Relaxed structures: KSmSe2

In KSmSe2, every Sm atom was replaced by Y, La or Nd. Each began in the structure of KSmSe2, and the atoms and the lattice relaxed within its symmetry.

KSmSe2 (R-3m), spin-polarized, relaxed in HISS:
{"group": "R-3m", "cell": {"a": 4.308, "c": 23.19}, "sites": [["K", "3a", 0, 0, 0], ["Se", "6c", 0, 0, 0.2369], ["Sm", "3b", 0, 0, 0.5]]}

KYSe2 (R-3m), relaxed in HISS:
{"group": "R-3m", "cell": {"a": 4.192, "c": 22.863}, "sites": [["K", "3a", 0, 0, 0], ["Se", "6c", 0, 0, 0.235], ["Y", "3b", 0, 0, 0.5]]}

KYSe2 (R-3m), relaxed in HSE06:
{"group": "R-3m", "cell": {"a": 4.196, "c": 22.927}, "sites": [["K", "3a", 0, 0, 0], ["Se", "6c", 0, 0, 0.235], ["Y", "3b", 0, 0, 0.5]]}

KLaSe2 (R-3m), relaxed in HISS:
{"group": "R-3m", "cell": {"a": 4.427, "c": 22.902}, "sites": [["K", "3a", 0, 0, 0], ["La", "3b", 0, 0, 0.5], ["Se", "6c", 0, 0, 0.2375]]}

KLaSe2 (R-3m), relaxed in HSE06:
{"group": "R-3m", "cell": {"a": 4.431, "c": 22.944}, "sites": [["K", "3a", 0, 0, 0], ["La", "3b", 0, 0, 0.5], ["Se", "6c", 0, 0, 0.2374]]}

KNdSe2 (R-3m), spin-polarized, relaxed in HISS:
{"group": "R-3m", "cell": {"a": 4.334, "c": 22.84}, "sites": [["K", "3a", 0, 0, 0], ["Nd", "3b", 0, 0, 0.5], ["Se", "6c", 0, 0, 0.2363]]}

KNdSe2 (R-3m), spin-polarized, relaxed in HSE06:
{"group": "R-3m", "cell": {"a": 4.339, "c": 22.876}, "sites": [["K", "3a", 0, 0, 0], ["Nd", "3b", 0, 0, 0.5], ["Se", "6c", 0, 0, 0.2361]]}

KLaSe2 (R-3m), held on the lattice of KSmSe2, relaxed in HISS:
{"group": "R-3m", "cell": {"a": 4.309, "c": 23.191}, "sites": [["K", "3a", 0, 0, 0], ["La", "3b", 0, 0, 0.5], ["Se", "6c", 0, 0, 0.2388]]}

KLaSe2 (R-3m), held on the lattice of KSmSe2, relaxed in HSE06:
{"group": "R-3m", "cell": {"a": 4.323, "c": 23.16}, "sites": [["K", "3a", 0, 0, 0], ["La", "3b", 0, 0, 0.5], ["Se", "6c", 0, 0, 0.2386]]}
